Relaxed structures: In2Al2PBi3

In In2Al2PBi3, every Al atom was replaced by B or Ga. Each began in the structure of In2Al2PBi3, and the atoms and the lattice relaxed within its symmetry.

In2Ga2PBi3 (Pmm2), held on the lattice of In2Al2PBi3, relaxed in PBEsol (VASP):
{"group": "Pmm2", "cell": {"a": 4.47, "b": 8.912, "c": 6.287}, "sites": [["Bi", "1a", 0, 0, 0.7713], ["Bi", "2h", 0.5, 0.2657, 0.2323], ["Ga", "2g", 0, 0.2788, 0.9835], ["In", "1c", 0.5, 0, 0.484], ["In", "1d", 0.5, 0.5, 0.5477], ["P", "1b", 0, 0.5, 0.7654]]}
